Relaxed structures: MgCd4SSe4

The amount of As in MgCd4SSe4 was varied, by putting it in place of one Se atom (site 2 of 4) in cells of 20 and 10 atoms. In each cell the atoms and the lattice relaxed.

As substituting for Se (site 2 of 4) in MgCd4SSe4 (Imm2), 12.5% As, relaxed in PBEsol (VASP):
20
Lattice="-4.1902 4.1945 0 -4.1901 -4.1943 0 -2.095 -2.0971 15.342" pbc="T T T"
Cd -8.381 -0.002 0.101
Cd -4.19 0.003 0.101
Se -4.19 -2.097 1.675
Se -4.19 2.097 1.682
Cd -6.284 -2.097 3.26
Cd -2.097 -2.097 3.26
S -6.285 0 4.691
S -2.095 0 4.694
Mg -8.38 0 5.994
Mg -4.191 0.001 5.994
Se -4.19 -2.097 7.463
Se -4.19 2.097 7.465
Cd -6.285 -2.045 9.064
Cd -6.286 2.046 9.064
Se -6.285 -4.194 10.667
As -6.285 0 10.669
Cd -8.332 0 12.257
Cd -4.238 0.001 12.257
Se -8.38 -2.097 13.86
Se -4.19 -2.097 13.859

As substituting for Se (site 2 of 4) in MgCd4SSe4 (Imm2), 25% As, relaxed in PBEsol (VASP):
10
Lattice="4.1617 0 0 0 4.16 0 -2.0808 -2.08 15.5158" pbc="T T T"
Cd 0 0 0.101
Se 0 2.08 1.696
Cd 2.081 2.08 3.291
S 2.081 0 4.739
Mg 0 0 6.059
Se 0 2.08 7.549
Cd 2.081 2.08 9.173
As 2.081 0 10.798
Cd 0 0 12.394
Se 0 2.08 14.021
